Hf2ZrMoN4 (P3m1)

The starting structure is that of MoN (P6_3/mmc), with 1/2 of the Mo replaced by Hf and 1/4 of the Mo replaced by Zr in one ordered arrangement.

Method
The DFT code relaxed the cell in PBEsol, with the DFT code's soft PAW datasets, plane waves to 420 eV, Gaussian smearing of 0.1 eV. A copy was also relaxed with the machine-learned potential PET-OMat-S.

Computing times, on virtual CPUs of a shared Intel Xeon (Granite Rapids) server
Method | k-points | One run
PBEsol | 13×13×3 | 71 s on 1 CPU
r2SCAN+rVV10 | 13×13×3 | 3.3 min on 1 CPU
PET-OMat-S | n/a | under 1 s on 1 CPU
One run is the wall time to compute the 8-atom cell from scratch, at fixed geometry with those k-points, plus any analysis of its bands, orbitals and charges, which differs between methods.

A machine-learned potential finds that this structure, once disturbed, distorts and gains at least 8 meV per atom. The density of states is a broadened average over interpolated bands, and can be 20% or more from the value at the Fermi level itself.

Structure
The crystal is trigonal (P3m1). Its primitive cell in JSON:
{"lattice_angstrom": [[-1.5201, 2.633, 0.0], [-1.5201, -2.633, 0.0], [0.0, 0.0, 11.3906]], "species": ["N", "N", "N", "N", "Zr", "Mo", "Hf", "Hf"], "fractional": [[0.6667, 0.3333, 0.1254], [0.3333, 0.6667, 0.3762], [0.6667, 0.3333, 0.6164], [0.3333, 0.6667, 0.8809], [0.0, 0.0, 0.7475], [0.0, 0.0, 0.4994], [0.0, 0.0, 0.0012], [0.0, 0.0, 0.253]]}

Properties
Method | Formation energy (eV/atom) | Volume per atom (Å³) | Bulk modulus (GPa) | Density of states at E_F (states/eV per atom)
PBEsol | −1.229 | 11.40 | n/a | 0.40
PET-OMat-S | −1.155 | 11.78 | 241 | n/a

It has no band gap in PBEsol, and the states at the Fermi level are mainly Hf d and Mo d.

Stability
At 0 K, PET-OMat-S finds it unstable, with imaginary vibration in a supercell of 32 atoms (down to 162i cm⁻¹).